Trigonal Y2Rh3Si from first principles

The starting structure is a calculated one from the Open Quantum Materials Database.

Method
r2SCAN: meta-GGA DFT (our DFT code), gave the structure
HSE06: hybrid DFT (our DFT code), relaxed for itself

Computing times, on virtual CPUs of a shared AMD EPYC server
Method | k-points | One run
r2SCAN (our DFT code) | 8×8×8 | 33 s on 1 CPU
OFR2 (VASP) | 8×8×8 | not given
r2SCAN+SOC (our DFT code) | 8×8×8 | 63 s on 1 CPU
HSE06 (our DFT code) | 7×7×7 | 33 s on 4 CPUs
HSE12s (our DFT code) | 7×7×7 | 37 s on 4 CPUs
One run is the wall time to compute the 6-atom cell from scratch, at fixed geometry with those k-points, plus any analysis of its bands, orbitals and charges, which differs between methods.

The plasma energy is the unscreened one, from the bands' slopes on the Fermi surface, which was sampled on a fine grid of its own, and not on the k-mesh. It is not the plasmon's energy, which is shifted by transitions between bands. Among metals that have been measured, Drude fits to optical data mostly come within 10% of such values for simple and noble metals. They are up to about 40% lower for transition metals and their compounds, and lower still for strongly correlated ones. The mean over directions is a root mean square, and can be far from the value in any one direction: here the values in the basal plane and along c differ by a factor of up to 1.6. The resistivity is only the part that phonons cause in a perfect, ordered crystal, by the Boltzmann equation with harmonic phonons and no thermal expansion. In tests, half of 74 compounds measured 1.1 to 2 times r2SCAN's value, or 1.2 to 2.1 times PBEsol's, in part from their defects. A quarter measured more, carbides often several times as much, and a few about a third less than was computed. The mean over directions is the inverse of the mean conductivity, and is near a polycrystal's value. HSE06 tends to make a metal's bands too wide and its moments too large, so a GGA is often nearer to measurement.

Structure
Trigonal, R-3m (No. 166, hexagonal axes), with a = 5.555 Å, c = 11.590 Å
Si 3a (0, 0, 0)
Y 6c (0, 0, 0.3704)
Rh 9d (0, 1/2, 1/2)

Stability
At 0 K, r2SCAN finds no imaginary vibration in a supercell of 48 atoms.

Properties
Method | Formation energy (eV/atom) | Volume per atom (Å³) | Resistivity from phonons at 300 K (mean over directions), in μΩ cm | Drude plasma energy (mean over directions), in eV
r2SCAN | −1.012 | 17.21 | 25.5 | 4.44
HSE06 | −1.153 | 17.09 | n/a | n/a

It has no band gap in r2SCAN, and the states at the Fermi level are mainly Rh d and Y d. It has none in HSE06 or HSE12s either.